Relaxed structures: InAl4P5

One point defect at a time was put into InAl4P5: Al vacancy (site 1 of 4); Al vacancy (site 2 of 4); Al interstitial. The perfect cell has 30 atoms. Its lattice was held, and the atoms relaxed.

A neutral Al vacancy (site 1 of 4) in InAl4P5 (Cm), 30-atom cell, spin-polarized, relaxed in PBE (VASP):
29
Lattice="0 -5.9305 -3.424 0 5.9305 -3.424 16.169 0 2.2827" pbc="T T T"
Al 6.46 -0.009 -4.572
P 13.592 -0.011 -4.561
P 4.089 0.051 -4.532
In 0.012 -1.977 -3.572
P 7.257 -1.977 -3.428
Al 9.65 -1.977 -3.425
P 7.249 1.978 -3.427
Al 9.641 1.976 -3.427
In 0.015 2.106 -3.348
In 0.015 5.801 -3.348
P 0.939 -3.953 -2.283
P 10.425 -3.958 -2.282
Al 12.821 -3.955 -2.284
Al 3.315 -3.948 -2.277
P 0.939 0 -2.283
Al 3.315 -0.006 -2.277
P 10.425 0.004 -2.282
Al 12.821 0.002 -2.284
P 1.41 3.954 -2.281
P 10.425 3.954 -2.289
Al 12.823 3.954 -2.286
P 4.084 -1.977 -1.181
P 13.591 -1.977 -1.155
Al 6.454 -1.977 -1.138
P 4.089 1.925 -1.108
Al 6.46 1.985 -1.148
P 13.592 1.987 -1.138
P 7.249 -0.002 -0.003
Al 9.641 0.001 -0.003

A neutral Al vacancy (site 2 of 4) in InAl4P5 (Cm), 30-atom cell, spin-polarized, relaxed in PBE (VASP):
29
Lattice="0 -5.9305 -3.424 0 5.9305 -3.424 16.169 0 2.2827" pbc="T T T"
P 4.229 0 -4.558
P 13.571 0 -4.57
P 7.245 -2.013 -3.406
Al 9.61 -1.966 -3.433
P 7.245 2.013 -3.406
Al 9.61 1.966 -3.433
P 1.026 -3.965 -2.279
Al 3.432 -3.987 -2.259
P 10.408 -3.953 -2.287
Al 12.794 -3.951 -2.285
P 1.025 0 -2.293
Al 3.429 0 -2.314
P 10.414 0 -2.286
Al 12.801 0 -2.282
P 1.026 3.965 -2.279
Al 3.432 3.987 -2.259
P 10.408 3.953 -2.287
Al 12.794 3.951 -2.285
P 4.107 -1.977 -1.137
Al 6.495 -1.971 -1.141
P 13.575 -1.98 -1.141
In 16.15 -1.98 -1.14
P 4.107 1.977 -1.137
Al 6.495 1.971 -1.141
P 13.575 1.98 -1.141
In 16.15 1.98 -1.14
P 7.245 0 -0.034
Al 9.608 0 0.006
In 16.145 0 2.28

A neutral Al interstitial in InAl4P5 (Cm), 30-atom cell, spin-polarized, relaxed in PBE (VASP):
31
Lattice="0 -5.9305 -3.424 0 5.9305 -3.424 16.169 0 2.2827" pbc="T T T"
P 13.562 -0.05 -4.6
P 4.16 0.01 -4.562
Al 6.534 0.007 -4.566
In 0.037 -1.87 -3.485
P 7.269 -1.974 -3.424
Al 9.632 -1.979 -3.432
P 7.257 1.977 -3.416
Al 9.619 1.977 -3.426
Al 14.487 1.977 -3.431
In 0.032 1.977 -3.299
P 0.953 -3.954 -2.281
Al 3.404 -3.954 -2.275
P 10.358 -3.954 -2.278
P 1.117 0.002 -2.283
Al 3.479 0.001 -2.276
P 10.365 0.006 -2.292
Al 12.71 0.039 -2.312
P 10.365 3.948 -2.292
Al 12.71 3.915 -2.312
P 1.117 3.951 -2.283
Al 3.479 3.953 -2.276
Al 12.705 -3.954 -2.238
P 13.562 -1.927 -1.176
P 4.16 -1.987 -1.138
Al 6.534 -1.984 -1.142
P 4.16 1.977 -1.119
Al 6.537 1.977 -1.131
P 13.556 1.977 -1.089
In 0.037 -0.106 -0.061
P 7.269 -0.003 0
Al 9.632 0.002 -0.008
